Orthorhombic MgHgCd2Se4 from first principles

MgHgCd2Se4 was derived from BeCdSe2 (I-42d) by replacing Be by Mg, then making a 2 + 2 superlattice of Mg and Hg (001) planes.

Method
Structure relaxed by HSE06 in the program VASP. Relaxed separately: r2SCAN (VASP) and the machine-learned potential PET-OMat-S+D3(BJ).

Computing times, on virtual CPUs of a shared Intel Xeon server
Method | k-points | One run
HSE06 (VASP) | 3×3×2 | 13 min on 16 CPUs
r2SCAN (VASP) | 4×4×2 | 3.1 min on 4 CPUs
MGGAC (VASP) | 4×4×2 | 5.8 min on 2 CPUs
rSCAN (VASP) | 4×4×2 | 3.5 min on 8 CPUs
M08-SO (VASP) | 2×2×1 | 6.7 min on 4 CPUs
PET-OMat-S+D3(BJ) | n/a | under 1 s on 1 CPU
One run is the wall time to compute the 16-atom cell from scratch, at fixed geometry with those k-points, plus any analysis of its bands, orbitals and charges, which differs between methods. Semilocal runs correct the energies, forces and stresses of HSE06 (VASP) for a coarse k-mesh, and a single run's time leaves them out.

Spin-orbit coupling is left out of the properties listed below, though the crystal holds Hg. The HSE06 k-mesh is coarse, which can put its gap about 0.05 eV off.

Properties
Method | Band gap (eV) | Formation energy (eV/atom) | Volume per atom (Å³) | Bulk modulus (GPa)
HSE06 | 1.43 | −0.804 | 28.43 | n/a
r2SCAN | 0.96 | −0.798 | 28.38 | n/a
PET-OMat-S+D3(BJ) | n/a | −0.614 | 28.16 | 49

In HSE06 the gap is direct in this ordered cell; the valence edge is mainly Se p; the conduction edge is mainly Se s, Cd s and Hg s. M08-SO typically makes a semiconductor's gap 1.7 eV too wide. The hybrid M08-SO in the program VASP disagrees on the band gap, giving 2.93 eV. OptB88-vdW in the program VASP disagrees on the band gap, giving 0.44 eV.

Stability
At 0 K, PET-OMat-S+D3(BJ) finds no imaginary vibration in a supercell of 64 atoms.

Structure
data_MgHgCd2Se4
_symmetry_space_group_name_H-M 'P2221'
_symmetry_Int_Tables_number 17
_cell_length_a 6.092
_cell_length_b 12.205
_cell_length_c 6.117
_cell_angle_alpha 90
_cell_angle_beta 90
_cell_angle_gamma 90
loop_
_atom_site_label
_atom_site_fract_x
_atom_site_fract_y
_atom_site_fract_z
Hg1 0 0.6285 0.25
Mg1 0.5 0.1223 0.75
Se1 0.7491 0.5 0
Se2 0.7378 0 0
Se3 0.2568 0.7562 0.0043
Cd1 0.5 0.3725 0.25
Cd2 0 0.1219 0.25